Crystal record: CaCoOS (Pmmm)

This crystal was built from CaCuOS (Pmmm; itself made from CaCuO2 by substitution) by replacing Cu by Co.

How was it computed?
PBE: plane-wave DFT (VASP), gave the structure
MACE-MPA-0: machine-learned potential, relaxed for itself

Computing times, on virtual CPUs of a shared server
Method | k-points | One run
PBE (VASP) | 11×9×10 | 4.7 min on 1 CPU
MACE-MPA-0 | n/a | under 1 s on 1 CPU
One run is the wall time to compute the 4-atom cell from scratch, at fixed geometry with those k-points, plus any analysis of its bands, orbitals and charges, which differs between methods.

A machine-learned potential finds that this structure, once disturbed, distorts and gains at least 247 meV per atom. The density of states is a broadened average over interpolated bands, and can be 20% or more from the value at the Fermi level itself. The formation energy's elemental references include the S8 molecule. The Fermi velocity is from interpolated bands, which at times puts it 10 to 20% too low. Bulk CaCoOS was computed with parallel spins. At its relaxed geometry under PBE, the lower of two antiparallel starts ends about 55 meV per magnetic atom higher, and no other order was tried.

Where are the atoms?
The crystal is orthorhombic (Pmmm). Its primitive cell in extended XYZ format, in Å:
4
Lattice="3.8649 0 0 0 4.5705 0 0 0 3.7838" pbc="T T T"
O 0 0 1.892
S 0 2.285 0
Ca 1.932 2.285 1.892
Co 0 0 0

What is known of its stability?
At 0 K, MACE-MPA-0 finds it unstable against strain.

What does the calculation predict?
Property | PBE | MACE-MPA-0
Formation energy (eV/atom) | −1.210 | n/a
Spin moment per atom (μB) | 0.51 | n/a
Volume per atom (Å³) | 16.71 | 17.13
Density of states at E_F (states/eV per atom) | 0.70 | n/a
Mean Fermi velocity (10⁵ m/s) | 3.2 | n/a

It has no band gap in PBE, and the states at the Fermi level are mainly Co d.